Relaxed structures: Cs2HgF4

In strained Cs2HgF4, one F atom in 20 (next to 1 Hg) was replaced by O or S. All runs used one cell of 35 atoms, in which the atoms and the lattice normal to the strained plane relaxed.

Cs2HgF4 (I4/mmm), under -1.5% of biaxial strain in the (001) plane (on the ordered crystal's own axes), relaxed in LDA:
{"group": "I4/mmm", "cell": {"a": 4.469, "c": 14.218}, "sites": [["Cs", "4e", 0, 0, 0.3555], ["F", "4c", 0, 0.5, 0], ["F", "4e", 0, 0, 0.158], ["Hg", "2a", 0, 0, 0]]}

O substituting for F (next to 1 Hg) in Cs2HgF4 (I4/mmm), under -1.5% of biaxial strain in the (001) plane (on the ordered crystal's own axes), 1 in 20, spin-polarized, relaxed in LDA:
{"group": "I4", "cell": {"a": 9.993, "c": 14.13}, "sites": [["Cs", "2a", 0, 0, 0.5519], ["Cs", "2a", 0, 0, 0.8534], ["Cs", "8c", 0.1002, 0.7007, 0.0558], ["Cs", "8c", 0.101, 0.6978, 0.3441], ["F", "2a", 0, 0, 0.3404], ["F", "4b", 0, 0.5, 0.1985], ["F", "8c", 0.0973, 0.1967, 0.7009], ["F", "8c", 0.0985, 0.6987, 0.8584], ["F", "8c", 0.1009, 0.7052, 0.5415], ["F", "8c", 0.1017, 0.2028, 0.2035], ["Hg", "2a", 0, 0, 0.1905], ["Hg", "8c", 0.0995, 0.7009, 0.7], ["O", "2a", 0, 0, 0.0495]]}

S substituting for F (next to 1 Hg) in Cs2HgF4 (I4/mmm), under -1.5% of biaxial strain in the (001) plane (on the ordered crystal's own axes), 1 in 20, spin-polarized, relaxed in LDA:
{"group": "I4", "cell": {"a": 9.993, "c": 14.449}, "sites": [["Cs", "2a", 0, 0, 0.2519], ["Cs", "2a", 0, 0, 0.9731], ["Cs", "8c", 0.1049, 0.3174, 0.7466], ["Cs", "8c", 0.1069, 0.3062, 0.4544], ["F", "2a", 0, 0, 0.4505], ["F", "4b", 0, 0.5, 0.0989], ["F", "8c", 0.0934, 0.294, 0.9431], ["F", "8c", 0.0952, 0.8013, 0.1087], ["F", "8c", 0.1016, 0.7939, 0.583], ["F", "8c", 0.1044, 0.2986, 0.2572], ["Hg", "2a", 0, 0, 0.5976], ["Hg", "8c", 0.102, 0.2995, 0.0999], ["S", "2a", 0, 0, 0.7574]]}
